Orthorhombic TaVW2 from first principles

This crystal was built from TaNbW2 (Pmmm; itself made from Nb by substitution) by replacing Nb by V.

Method
The geometry is from r2SCAN (VASP, 500 eV cutoff) under symmetry constraints. Values from the machine-learned potential PET-MAD-S 1.6 follow a separate relaxation.

Computing times, on virtual CPUs of a shared Intel Xeon server
Method | k-points | One run
r2SCAN (VASP) | 13×9×9 | not given
r2SCAN (GPAW) | 13×9×9 | 2.5 min on 6 CPUs
rSCAN (GPAW) | 13×9×9 | 5.3 min on 4 CPUs
PET-MAD-S 1.6 | n/a | under 1 s on 1 CPU
One run is the wall time to compute the 4-atom cell from scratch, at fixed geometry with those k-points, plus any analysis of its bands, orbitals and charges, which differs between methods.

The Fermi velocity is from interpolated bands, which at times puts it 10 to 20% too low. The density of states is a broadened average over interpolated bands, and can be 20% or more from the value at the Fermi level itself.

Structure
The crystal is orthorhombic (Pmmm). Its primitive cell in extended XYZ format, in Å:
4
Lattice="3.1615 0 0 0 4.4586 0 0 0 4.4764" pbc="T T T"
V 0 2.229 2.238
Ta 1.581 2.229 0
W 0 0 0
W 1.581 0 2.238

Properties
Property | Method and value
Formation energy (eV/atom) | r2SCAN gives −0.055, PET-MAD-S 1.6 gives −0.097
Volume per atom (Å³) | r2SCAN gives 15.77, PET-MAD-S 1.6 gives 15.84
Bulk modulus (GPa) | PET-MAD-S 1.6 gives 198
Density of states at E_F (states/eV per atom) | r2SCAN gives 0.90
Shear modulus (GPa) | PET-MAD-S 1.6 gives 81
Debye temperature from elasticity (K) | PET-MAD-S 1.6 gives 302
Highest phonon at Γ (cm⁻¹) | PET-MAD-S 1.6 gives 260
Mean Fermi velocity (10⁵ m/s) | r2SCAN gives 5.0

It has no band gap in r2SCAN, and the states at the Fermi level are mainly V d and W d. Local-orbital PBEsol in the program SIESTA disagrees on the bulk modulus, giving 268 GPa.

Stability
At 0 K, local-orbital PBEsol in the program SIESTA finds no imaginary vibration at the zone centre.